Cu3Bi (Fm-3m)

Cu3Bi was derived from Li3Bi (Fm-3m) by replacing Li by Cu.

The geometry is from PBEsol (VASP, 520 eV cutoff) under symmetry constraints. Values from the machine-learned potential PET-OMat-S follow a separate relaxation.

Computing times, on virtual CPUs of a shared server
Method | k-points | One run
PBEsol (VASP) | 10×10×10 | not given
r2SCAN (GPAW) | 10×10×10 | 2.5 min on 2 CPUs
HSE06 (VASP) | 6×6×6 | not given
PET-OMat-S | n/a | under 1 s on 1 CPU
One run is the wall time to compute the 4-atom cell from scratch, at fixed geometry with those k-points, plus any analysis of its bands, orbitals and charges, which differs between methods.

A machine-learned potential finds that this structure, once disturbed, distorts and gains at least 155 meV per atom. The density of states is a broadened average over interpolated bands, and can be 20% or more from the value at the Fermi level itself. The Fermi velocity is from interpolated bands, which at times puts it 10 to 20% too low.

{"space_group": "Fm-3m (No. 225)", "abc_angstrom": [6.299, 6.299, 6.299], "angles": [90, 90, 90], "sites": [["Cu", "8c", 0.25, 0.25, 0.25], ["Cu", "4b", 0, 0, 0.5], ["Bi", "4a", 0, 0, 0]]}

Property | Method and value
Formation energy (eV/atom) | PBEsol gives 0.310, PET-OMat-S gives 0.293
Volume per atom (Å³) | PBEsol gives 15.62, PET-OMat-S gives 16.32
Density of states at E_F (states/eV per atom) | PBEsol gives 0.34
Highest phonon at Γ (cm⁻¹) | PBEsol gives 133, PET-OMat-S gives 126
Mean Fermi velocity (10⁵ m/s) | PBEsol gives 7.8

It has no band gap in PBEsol.

At 0 K, PBEsol finds it unstable against strain. In PBEsol it is unstable against its elements.